Crystal record: LiAgPbSe2 (P2/c)

LiAgPbSe2 was modelled from NaAuPbSe2 (P2/c) by replacing Au by Ag, then replacing Na by Li.

Method
VASP relaxed the cell in r2SCAN, with PBE PAW potentials (Li_sv, Se, Ag, Pb_d), a 520 eV cutoff, Gaussian smearing of 0.02 eV. A copy was also relaxed with the hybrid HSE06 (VASP) and PBEsol (GPAW).

Computing times, on virtual CPUs of a shared Intel Xeon server
Method | k-points | One run
r2SCAN (VASP) | 4×6×4 | not given
r2SCAN (GPAW) | 4×6×4 | 3.2 min on 8 CPUs
PBEsol (GPAW) | 4×6×4 | 3.7 min on 2 CPUs
HSE06 (VASP) | 2×3×2 | not given
Hartree-Fock (VASP) | 2×3×2 | not given
One run is the wall time to compute the 10-atom cell from scratch, at fixed geometry with those k-points, plus any analysis of its bands, orbitals and charges, which differs between methods. Semilocal runs correct the energies, forces and stresses of HSE06 (VASP) for a coarse k-mesh, and a single run's time leaves them out.

Spin-orbit coupling is left out of the properties listed below, though the crystal holds Pb. The HSE06 k-mesh is coarse, which can put its gap about 0.05 eV off.

Properties
Band gap (eV): r2SCAN gives 0.97, HSE06 gives 1.20, PBEsol gives 0.47
Formation energy (eV/atom): r2SCAN gives −0.649, HSE06 gives −0.624, PBEsol gives −0.509
Volume per atom (Å³): r2SCAN gives 24.81, HSE06 gives 24.92, PBEsol gives 23.85
Harmonic-mean electron mass (m_e): r2SCAN gives 0.341, PBEsol gives 0.269
Harmonic-mean hole mass (m_e): r2SCAN gives 0.57, PBEsol gives 0.54

In r2SCAN the gap is indirect; the valence edge is mainly Se p. Hartree-Fock typically makes a semiconductor's gap 5.9 eV too wide. Hartree-Fock in the program VASP disagrees on the band gap, giving 6.04 eV.

Stability
At 0 K, the machine-learned potential PET-OMat-S finds a vibration that is very soft or unstable.

Structure
The crystal is monoclinic (P2/c). Its primitive cell in extended XYZ format, in Å:
10
Lattice="7.1707 0 0.0248 0 4.7733 0 -1.4966 0 7.2421" pbc="T T T"
Li -1.122 2.333 5.432
Li -0.374 2.44 1.811
Se 1.103 1.566 3.909
Se 4.571 3.207 3.358
Se 3.822 1.566 6.979
Se 1.852 3.207 0.288
Ag -0.748 0 3.621
Ag 0 0 0
Pb 2.463 4.091 5.444
Pb 3.211 0.682 1.823

Pb has 6 Se at 3.04 to 3.25 Å.